Relaxed structures: SrLa3Al8

One point defect at a time was put into SrLa3Al8: La-on-Al antisite (site 1 of 4); La vacancy (next to 12 Al, 1 La and 3 Sr); La interstitial. The perfect cell has 36 atoms. Its lattice was held, and the atoms relaxed.

SrLa3Al8 (Cm), relaxed in r2SCAN:
{"group": "Cm", "cell": {"a": 9.987, "b": 5.766, "c": 9.986, "beta": 109.47}, "sites": [["Al", "2a", 0.0627, 0, 0.6861], ["Al", "2a", 0.0632, 0.5, 0.1904], ["Al", "2a", 0.3125, 0.5, 0.4375], ["Al", "2a", 0.3128, 0, 0.938], ["Al", "4b", 0.3116, 0.2491, 0.6861], ["Al", "4b", 0.3137, 0.2496, 0.1904], ["La", "2a", 0.0002, 0.5, 0.5003], ["La", "2a", 0.1248, 0, 0.3742], ["La", "2a", 0.1256, 0.5, 0.8773], ["Sr", "2a", 0.0002, 0, 0.0003]]}

SrLa3Al8 (Cm), relaxed in PBEsol:
{"group": "Cm", "cell": {"a": 9.898, "b": 5.714, "c": 9.9, "beta": 109.47}, "sites": [["Al", "2a", 0.0627, 0, 0.6861], ["Al", "2a", 0.0632, 0.5, 0.1905], ["Al", "2a", 0.3125, 0.5, 0.4375], ["Al", "2a", 0.3127, 0, 0.938], ["Al", "4b", 0.3116, 0.2491, 0.6861], ["Al", "4b", 0.3137, 0.2497, 0.1905], ["La", "2a", 0.0001, 0.5, 0.5003], ["La", "2a", 0.1249, 0, 0.3744], ["La", "2a", 0.1256, 0.5, 0.8771], ["Sr", "2a", 0.0001, 0, 0.0002]]}

A neutral La-on-Al antisite (site 1 of 4) in SrLa3Al8 (Cm), 36-atom cell, relaxed in r2SCAN:
36
Lattice="-8.6486 4.9933 0 0 9.9865 0 2.8829 -1.6644 -9.4147" pbc="T T T"
La 0.011 -0.006 -8.826
Al -2.881 4.998 -8.836
Al -5.768 9.982 -8.836
La -2.963 1.711 -8.246
La -0.002 6.568 -8.235
La -5.689 6.705 -8.235
Al -4.285 4.161 -6.443
Al -1.452 4.202 -6.443
Al 1.465 4.203 -6.444
Al -2.907 6.617 -6.444
Al -4.365 9.143 -6.443
Al -5.746 11.617 -6.443
Al 1.53 -0.884 -6.345
Al 0.014 1.771 -6.348
Al -1.527 9.089 -6.348
La -2.845 1.643 -4.819
La -5.786 6.644 -4.715
La 0.002 6.682 -4.715
Al -5.772 3.333 -4.118
Al 0.026 3.366 -4.12
Al -2.902 8.281 -4.12
La -2.885 4.953 -3.505
La -5.732 10.008 -3.505
La -0.047 0.027 -3.431
Al -4.41 2.546 -1.904
Al -1.354 2.562 -1.909
Al -2.896 9.878 -1.909
Al -5.787 5.022 -1.814
Al 0.019 5.03 -1.81
Al -7.174 7.502 -1.814
Al -4.347 7.455 -1.81
Al -1.435 7.455 -1.814
Al -7.242 12.487 -1.814
Sr -8.567 4.946 -0.008
Sr -2.886 5.084 -0.017
Sr -5.846 9.944 -0.017

A neutral La-on-Al antisite (site 1 of 4) in SrLa3Al8 (Cm), 36-atom cell, relaxed in PBEsol:
36
Lattice="-8.5717 4.9488 0 0 9.8977 0 2.8572 -1.6496 -9.3344" pbc="T T T"
Al -2.855 4.953 -8.76
Al -5.717 9.894 -8.76
La 0.012 -0.007 -8.746
La -2.929 1.691 -8.18
La -0.003 6.519 -8.168
La -5.647 6.641 -8.168
Al -4.254 4.127 -6.39
Al -1.435 4.162 -6.391
Al 1.447 4.161 -6.389
Al -2.88 6.564 -6.389
Al -4.322 9.059 -6.391
Al -5.701 11.519 -6.39
Al 1.491 -0.861 -6.279
Al 0.015 1.728 -6.288
Al -1.489 9.02 -6.288
La -2.826 1.631 -4.794
La -5.733 6.586 -4.672
La 0.002 6.62 -4.672
Al -5.72 3.302 -4.082
Al 0.023 3.332 -4.085
Al -2.874 8.212 -4.085
La -2.86 4.912 -3.481
La -5.684 9.918 -3.481
La -0.041 0.023 -3.394
Al -4.339 2.505 -1.898
Al -1.372 2.522 -1.9
Al -2.87 9.825 -1.9
Al -5.73 4.971 -1.795
Al 0.017 4.977 -1.793
Al -7.117 7.436 -1.795
Al -4.302 7.394 -1.793
Al -1.427 7.394 -1.795
Al -7.17 12.375 -1.795
Sr -8.492 4.903 -0.002
Sr -2.859 5.037 -0.014
Sr -5.791 9.855 -0.014

A neutral La vacancy (next to 12 Al, 1 La and 3 Sr) in SrLa3Al8 (Cm), 36-atom cell, relaxed in r2SCAN:
35
Lattice="-8.6486 4.9933 0 0 9.9865 0 2.8829 -1.6644 -9.4147" pbc="T T T"
Sr -5.541 3.199 -9.343
Sr -0.238 3.189 -9.34
Sr -2.881 8.599 -9.34
Al 0.121 -0.07 -8.815
Al -2.889 5.128 -8.818
Al -5.885 9.925 -8.818
La -5.769 6.663 -8.261
La -0.007 6.658 -8.261
Al 1.487 -0.859 -6.473
Al 1.393 4.134 -6.463
Al -2.884 6.713 -6.463
Al 0.039 1.616 -6.435
Al -4.293 4.221 -6.444
Al -1.463 4.219 -6.43
Al -4.385 9.144 -6.43
Al -1.38 9.145 -6.435
Al -5.802 11.594 -6.444
La -2.877 1.661 -4.931
La -5.762 6.665 -4.702
La -0.005 6.651 -4.702
Al -5.731 3.309 -4.189
Al -0.027 3.312 -4.11
Al -2.882 8.354 -4.11
La -0.004 0.003 -3.508
La -2.867 5.015 -3.506
La -5.777 9.962 -3.506
Al -4.284 2.474 -1.94
Al -5.766 4.995 -1.873
Al -7.209 12.483 -1.873
Al -1.457 2.478 -1.795
Al -0.016 4.997 -1.76
Al -7.205 7.494 -1.76
Al -4.335 7.502 -1.76
Al -1.444 7.487 -1.76
Al -2.874 10.009 -1.795

A neutral La vacancy (next to 12 Al, 1 La and 3 Sr) in SrLa3Al8 (Cm), 36-atom cell, relaxed in PBEsol:
35
Lattice="-8.5717 4.9488 0 0 9.8977 0 2.8572 -1.6496 -9.3344" pbc="T T T"
Sr -5.502 3.176 -9.267
Sr -0.227 3.167 -9.263
Sr -2.856 8.511 -9.263
Al 0.11 -0.064 -8.745
Al -2.864 5.072 -8.744
Al -5.824 9.842 -8.744
La -5.718 6.605 -8.191
La -0.007 6.598 -8.19
Al 1.47 -0.848 -6.417
Al 0.035 1.606 -6.382
Al 1.385 4.101 -6.406
Al -4.258 4.176 -6.39
Al -1.448 4.175 -6.376
Al -2.859 6.648 -6.406
Al -4.34 9.064 -6.376
Al -1.373 9.064 -6.382
Al -5.746 11.497 -6.39
La -2.85 1.646 -4.875
La -5.711 6.605 -4.663
La -0.004 6.592 -4.663
Al -5.684 3.281 -4.145
Al -0.024 3.284 -4.076
Al -2.856 8.276 -4.076
La -0.002 0.001 -3.482
La -2.842 4.971 -3.478
La -5.726 9.874 -3.478
Al -4.246 2.451 -1.91
Al -1.44 2.456 -1.782
Al -5.714 4.954 -1.849
Al -2.847 9.916 -1.782
Al -7.147 12.369 -1.849
Al -0.016 4.951 -1.749
Al -7.143 7.429 -1.749
Al -4.296 7.437 -1.749
Al -1.433 7.42 -1.749

A neutral La interstitial in SrLa3Al8 (Cm), 36-atom cell, relaxed in r2SCAN:
37
Lattice="-8.6486 4.9933 0 0 9.9865 0 2.8829 -1.6644 -9.4147" pbc="T T T"
Al 2.612 4.835 -8.874
Al -2.882 5.034 -8.813
Al 0.032 9.965 -8.822
La -3.475 11.3 -8.59
La -0.001 6.643 -8.28
La -5.791 6.665 -8.268
La -1.32 2.543 -7.554
Al -4.175 4.106 -6.535
Al 1.364 4.114 -6.455
Al -2.901 6.882 -6.483
Al 1.616 9.038 -6.48
Al -1.401 9.316 -6.514
Al -4.448 9.138 -6.414
Al -5.831 11.55 -6.423
Al -1.42 4.824 -6.12
Al 0.599 1.358 -6.042
La 0.023 6.896 -4.669
La -2.921 11.623 -4.683
La -5.513 6.57 -4.59
Al -0.001 3.329 -4.177
Al -2.87 8.41 -4.118
Al -5.712 13.273 -4.134
La -2.906 5.024 -3.554
La -5.772 9.975 -3.497
La 0.014 0.001 -3.418
Al -7.263 12.426 -1.968
Al 0.035 4.981 -1.867
Al -1.423 2.479 -1.846
Al -5.771 4.954 -1.774
Al -7.181 7.473 -1.777
Al -4.335 7.538 -1.777
Al -1.441 7.558 -1.81
Al -2.886 10.03 -1.774
Al -4.326 12.469 -1.833
Sr -2.805 5.023 -0.475
Sr -0.025 0.029 -0.012
Sr -5.774 9.956 -0.028

A neutral La interstitial in SrLa3Al8 (Cm), 36-atom cell, relaxed in PBEsol:
37
Lattice="-8.5717 4.9488 0 0 9.8977 0 2.8572 -1.6496 -9.3344" pbc="T T T"
Al 2.587 4.792 -8.799
Al 0.031 -0.01 -8.748
Al -2.846 4.981 -8.74
La -3.436 11.204 -8.505
La -5.74 6.604 -8.199
La -0.003 6.584 -8.209
La -1.295 2.525 -7.477
Al -4.134 4.062 -6.478
Al -1.394 9.238 -6.457
Al 1.35 4.073 -6.401
Al -2.887 6.817 -6.443
Al 1.597 8.947 -6.443
Al -4.408 9.056 -6.362
Al -5.779 11.445 -6.372
Al -1.396 4.79 -6.052
Al 0.609 1.345 -5.976
La 0.027 6.853 -4.628
La -2.898 11.519 -4.644
La -5.447 6.508 -4.546
Al -0.009 3.295 -4.134
Al -2.842 8.335 -4.085
Al -5.658 13.162 -4.103
La -2.894 4.983 -3.523
La -5.718 9.89 -3.47
La 0.012 9.888 -3.39
Al 0.031 4.937 -1.86
Al -7.196 12.314 -1.945
Al -1.414 2.456 -1.83
Al -5.725 4.91 -1.755
Al -7.122 7.406 -1.773
Al -4.298 7.473 -1.761
Al -1.431 7.486 -1.796
Al -2.864 9.939 -1.758
Al -4.292 12.357 -1.81
Sr -2.787 4.975 -0.476
Sr -0.026 0.028 -0.015
Sr -5.726 9.869 -0.03
